Relaxed structures: MnPd4Cu4

Films of MnPd4Cu4 were cut with (100) or (110) faces. Each has the bulk's composition, and bare surfaces. Indices refer to the conventional cell of the ordered crystal (I4/mmm). The in-plane lattice was held at the bulk's, and all atoms relaxed.

The (100) surface of MnPd4Cu4 (I4/mmm), 7.9 Å film, spin-polarized, relaxed in PBEsol:
18
Lattice="3.8013 0 0 0 7.8588 0 0 0 19.7218" pbc="T T F"
Pd 0 0 6.56
Cu 0 2.667 6.734
Cu 0 5.192 6.734
Pd 1.901 1.397 7.872
Mn 1.901 3.929 7.865
Pd 1.901 6.462 7.872
Cu 0 2.629 9.219
Cu 0 5.23 9.219
Pd 0 0 9.282
Pd 1.901 3.929 10.439
Cu 1.901 1.3 10.503
Cu 1.901 6.558 10.503
Pd 0 2.533 11.849
Pd 0 5.326 11.849
Mn 0 0 11.857
Cu 1.901 1.262 12.988
Cu 1.901 6.596 12.988
Pd 1.901 3.929 13.162

The (110) surface of MnPd4Cu4 (I4/mmm), 11.1 Å film, spin-polarized, relaxed in PBEsol:
18
Lattice="3.8013 0 0 -1.9007 5.557 0 0 0 22.2229" pbc="T T F"
Pd 1.901 1.775 6.548
Pd 0 3.782 6.548
Cu 0 0 6.606
Mn 1.901 0 8.329
Cu 0 1.857 8.318
Cu 1.901 3.7 8.318
Pd 1.901 1.787 10.132
Pd 0 3.77 10.132
Cu 0 0 10.159
Cu 1.901 0 12.064
Pd 0 1.787 12.091
Pd 1.901 3.77 12.091
Mn 0 0 13.894
Cu 1.901 1.857 13.905
Cu 0 3.7 13.905
Cu 1.901 0 15.617
Pd 0 1.775 15.674
Pd 1.901 3.782 15.674
